AgInGeO4 (I-4)

This crystal was built from AgAlGeO4 (I-4) by replacing Al by In.

Method
Our DFT code relaxed the cell in r2SCAN, with our DFT code's soft PAW datasets, plane waves to 500 eV, Gaussian smearing of 0.02 eV. That geometry also served for the hybrid HSE06 (our DFT code). A copy was also relaxed with PBEsol (our DFT code) and the machine-learned potential MACE-MPA-0.

Computing times, on virtual CPUs of a shared AMD EPYC server
Method | k-points | One run
r2SCAN (our DFT code) | 7×7×7 | 75 s on 1 CPU
PBEsol (our DFT code) | 7×7×7 | 36 s on 1 CPU
r2SCAN+D3(BJ) (our DFT code) | 7×7×7 | 2.4 min on 1 CPU
TASK (VASP) | 7×7×7 | not given
HSE06 (our DFT code) | 4×4×4 | 55 s on 1 CPU
DD-RSH-CAM (our DFT code) | 4×4×4 | 86 s on 1 CPU
MACE-MPA-0 | n/a | under 1 s on 1 CPU
One run is the wall time to compute the 7-atom cell from scratch, at fixed geometry with those k-points, plus any analysis of its bands, orbitals and charges, which differs between methods. One run of DD-RSH-CAM (our DFT code) leaves out the run for its permittivity.

Properties
Property | Method and value
Band gap (eV) | r2SCAN gives 1.02, HSE06 gives 2.26, PBEsol gives 0.40
Formation energy (eV/atom) | r2SCAN gives −1.365, PBEsol gives −1.218, MACE-MPA-0 gives −1.387
Volume per atom (Å³) | r2SCAN gives 16.40, PBEsol gives 16.21, MACE-MPA-0 gives 17.38
Bulk modulus (GPa) | PBEsol gives 61, MACE-MPA-0 gives 57
Harmonic-mean electron mass (m_e) | r2SCAN gives 0.299, PBEsol gives 0.252
Shear modulus (GPa) | PBEsol gives 12, MACE-MPA-0 gives 17

In r2SCAN the gap is indirect; the valence edge is mainly Ag d and O p; the conduction edge is mainly Ag s, In s and O s. The hybrid DD-RSH-CAM in our DFT code disagrees on the band gap, giving 4.08 eV.

Stability
At 0 K, r2SCAN finds no imaginary vibration at the zone centre.

Structure
data_AgInGeO4
_symmetry_space_group_name_H-M 'I-4'
_symmetry_Int_Tables_number 82
_cell_length_a 5.429
_cell_length_b 5.429
_cell_length_c 7.79
_cell_angle_alpha 90
_cell_angle_beta 90
_cell_angle_gamma 90
loop_
_atom_site_label
_atom_site_fract_x
_atom_site_fract_y
_atom_site_fract_z
O1 0.3338 0.2149 0.1282
In1 0 0 0.5
Ge1 0.5 0 0.25
Ag1 0 0 0

In has 4 O at 2.05 Å; Ag has 4 O at 2.38 Å; Ge has 4 O at 1.75 Å.